Relaxed structures: KInO2

In KInO2, every K atom was replaced by Na, Rb or Cs. Each began in the structure of KInO2, and the atoms and the lattice relaxed within its symmetry.

KInO2 (R-3m), relaxed in r2SCAN+D4 (our DFT code):
{"group": "R-3m", "cell": {"a": 3.302, "c": 18.253}, "sites": [["In", "3b", 0, 0, 0.5], ["K", "3a", 0, 0, 0], ["O", "6c", 0, 0, 0.2289]]}

KInO2 (R-3m), relaxed in PBEsol+D3 (SIESTA):
{"group": "R-3m", "cell": {"a": 3.305, "c": 18.057}, "sites": [["In", "3b", 0, 0, 0.5], ["K", "3a", 0, 0, 0], ["O", "6c", 0, 0, 0.2306]]}

NaInO2 (R-3m), relaxed in r2SCAN (our DFT code):
{"group": "R-3m", "cell": {"a": 3.241, "c": 16.315}, "sites": [["In", "3b", 0, 0, 0.5], ["Na", "3a", 0, 0, 0], ["O", "6c", 0, 0, 0.2381]]}

NaInO2 (R-3m), relaxed in r2SCAN+D4 (our DFT code):
{"group": "R-3m", "cell": {"a": 3.234, "c": 16.243}, "sites": [["In", "3b", 0, 0, 0.5], ["Na", "3a", 0, 0, 0], ["O", "6c", 0, 0, 0.2384]]}

RbInO2 (R-3m), relaxed in r2SCAN+D4 (our DFT code):
{"group": "R-3m", "cell": {"a": 3.338, "c": 19.15}, "sites": [["In", "3b", 0, 0, 0.5], ["O", "6c", 0, 0, 0.2252], ["Rb", "3a", 0, 0, 0]]}

RbInO2 (R-3m), relaxed in PBEsol+D3 (SIESTA):
{"group": "R-3m", "cell": {"a": 3.338, "c": 18.871}, "sites": [["In", "3b", 0, 0, 0.5], ["O", "6c", 0, 0, 0.227], ["Rb", "3a", 0, 0, 0]]}

CsInO2 (R-3m), relaxed in PBEsol+D3 (SIESTA):
{"group": "R-3m", "cell": {"a": 3.4, "c": 19.714}, "sites": [["Cs", "3a", 0, 0, 0], ["In", "3b", 0, 0, 0.5], ["O", "6c", 0, 0, 0.223]]}

RbInO2 (R-3m), held on the lattice of KInO2, relaxed in r2SCAN (our DFT code):
{"group": "R-3m", "cell": {"a": 3.31, "c": 18.312}, "sites": [["In", "3b", 0, 0, 0.5], ["O", "6c", 0, 0, 0.2264], ["Rb", "3a", 0, 0, 0]]}

RbInO2 (R-3m), held on the lattice of KInO2, relaxed in PBEsol (our DFT code):
{"group": "R-3m", "cell": {"a": 3.311, "c": 18.179}, "sites": [["In", "3b", 0, 0, 0.5], ["O", "6c", 0, 0, 0.2271], ["Rb", "3a", 0, 0, 0]]}

RbInO2 (R-3m), held on the lattice of KInO2, relaxed in r2SCAN+D4 (our DFT code):
{"group": "R-3m", "cell": {"a": 3.302, "c": 18.253}, "sites": [["In", "3b", 0, 0, 0.5], ["O", "6c", 0, 0, 0.2266], ["Rb", "3a", 0, 0, 0]]}

RbInO2 (R-3m), held on the lattice of KInO2, relaxed in PBEsol+D3 (SIESTA):
{"group": "R-3m", "cell": {"a": 3.305, "c": 18.057}, "sites": [["In", "3b", 0, 0, 0.5], ["O", "6c", 0, 0, 0.2282], ["Rb", "3a", 0, 0, 0]]}
